Relaxed structures: Ga15NiSb16

A second Ni atom was put on Ga sites at different distances from the first, in Ni-doped GaSb. All runs used one cell of 32 atoms, in which the atoms and the lattice relaxed.

Ga15NiSb16 (I-43m), spin-polarized, relaxed in r2SCAN:
{"group": "I-43m", "cell": {"a": 12.213}, "sites": [["Ga", "6b", 0, 0, 0.5], ["Ga", "24g", 0.0015, 0.248, 0.248], ["Ni", "2a", 0, 0, 0], ["Sb", "8c", 0.1181, 0.1181, 0.1181], ["Sb", "24g", 0.1254, 0.1254, 0.6257]]}

Ga15NiSb16 (I-43m), spin-polarized, relaxed in PBEsol:
{"group": "I-43m", "cell": {"a": 12.16}, "sites": [["Ga", "6b", 0, 0, 0.5], ["Ga", "24g", 0.0021, 0.2476, 0.2476], ["Ni", "2a", 0, 0, 0], ["Sb", "8c", 0.1164, 0.1164, 0.1164], ["Sb", "24g", 0.1255, 0.1255, 0.626]]}

Ga15NiSb16 (I-43m), spin-polarized, relaxed in r2SCAN+rVV10:
{"group": "I-43m", "cell": {"a": 12.156}, "sites": [["Ga", "6b", 0, 0, 0.5], ["Ga", "24g", 0.0016, 0.248, 0.248], ["Ni", "2a", 0, 0, 0], ["Sb", "8c", 0.118, 0.118, 0.118], ["Sb", "24g", 0.1254, 0.1254, 0.6258]]}

Ga7NiSb8 (Fmm2), close pair, relaxed in r2SCAN:
{"group": "Fmm2", "cell": {"a": 17.09, "b": 17.185, "c": 12.204}, "sites": [["Ga", "8c", 0, 0.1225, 0.6281], ["Ga", "8c", 0, 0.1243, 0.1216], ["Ga", "8d", 0.1284, 0, 0.3733], ["Ga", "16e", 0.1251, 0.2469, 0.8772], ["Ga", "16e", 0.2483, 0.1227, 0.1254], ["Ni", "8d", 0.1214, 0, 0.8728], ["Sb", "4a", 0, 0, 0.2497], ["Sb", "4a", 0, 0, 0.7642], ["Sb", "8b", 0.25, 0.25, 0.2489], ["Sb", "8c", 0, 0.25, 0.7492], ["Sb", "8d", 0.2392, 0, 0.7566], ["Sb", "16e", 0.1247, 0.1154, 0.9931], ["Sb", "16e", 0.1255, 0.1253, 0.5006]]}

Ga7NiSb8 (Fmm2), close pair, relaxed in PBEsol:
{"group": "Fmm2", "cell": {"a": 17.018, "b": 17.122, "c": 12.143}, "sites": [["Ga", "8c", 0, 0.1218, 0.629], ["Ga", "8c", 0, 0.1245, 0.1209], ["Ga", "8d", 0.1285, 0, 0.3728], ["Ga", "16e", 0.1251, 0.2471, 0.8776], ["Ga", "16e", 0.2478, 0.1227, 0.1254], ["Ni", "8d", 0.1218, 0, 0.8729], ["Sb", "4a", 0, 0, 0.2492], ["Sb", "4a", 0, 0, 0.767], ["Sb", "8b", 0.25, 0.25, 0.2489], ["Sb", "8c", 0, 0.2499, 0.249], ["Sb", "8d", 0.2387, 0, 0.7569], ["Sb", "16e", 0.1247, 0.1148, 0.9919], ["Sb", "16e", 0.1254, 0.125, 0.5009]]}

Ga7NiSb8 (Fmm2), close pair, relaxed in r2SCAN+rVV10:
{"group": "Fmm2", "cell": {"a": 17.007, "b": 17.109, "c": 12.145}, "sites": [["Ga", "8c", 0, 0.1224, 0.6281], ["Ga", "8c", 0, 0.1245, 0.1216], ["Ga", "8d", 0.1285, 0, 0.3731], ["Ga", "16e", 0.1252, 0.2469, 0.8773], ["Ga", "16e", 0.2481, 0.1228, 0.1254], ["Ni", "8d", 0.1213, 0, 0.8729], ["Sb", "4a", 0, 0, 0.2496], ["Sb", "4a", 0, 0, 0.7644], ["Sb", "8b", 0.25, 0.25, 0.2489], ["Sb", "8c", 0, 0.2499, 0.7492], ["Sb", "8d", 0.239, 0, 0.7565], ["Sb", "16e", 0.1247, 0.1154, 0.993], ["Sb", "16e", 0.1255, 0.1252, 0.5006]]}

Ga7NiSb8 (P-4m2), far pair, relaxed in r2SCAN:
{"group": "P-4m2", "cell": {"a": 8.611, "c": 6.048}, "sites": [["Ga", "1b", 0.5, 0.5, 0], ["Ga", "2g", 0, 0.5, 0.9947], ["Ga", "4i", 0.2457, 0.2457, 0.5], ["Ni", "1a", 0, 0, 0], ["Sb", "4j", 0, 0.2346, 0.7663], ["Sb", "4k", 0.2475, 0.5, 0.2526]]}

Ga7NiSb8 (P-4m2), far pair, relaxed in PBEsol:
{"group": "P-4m2", "cell": {"a": 8.541, "c": 6.071}, "sites": [["Ga", "1b", 0.5, 0.5, 0], ["Ga", "2g", 0, 0.5, 0.9909], ["Ga", "4i", 0.2456, 0.2456, 0.5], ["Ni", "1a", 0, 0, 0], ["Sb", "4j", 0, 0.2322, 0.7665], ["Sb", "4k", 0.247, 0.5, 0.2522]]}

Ga7NiSb8 (P-4m2), far pair, relaxed in r2SCAN+rVV10:
{"group": "P-4m2", "cell": {"a": 8.58, "c": 6.008}, "sites": [["Ga", "1b", 0.5, 0.5, 0], ["Ga", "2g", 0, 0.5, 0.9938], ["Ga", "4i", 0.2455, 0.2455, 0.5], ["Ni", "1a", 0, 0, 0], ["Sb", "4j", 0, 0.2349, 0.7671], ["Sb", "4k", 0.2474, 0.5, 0.2526]]}
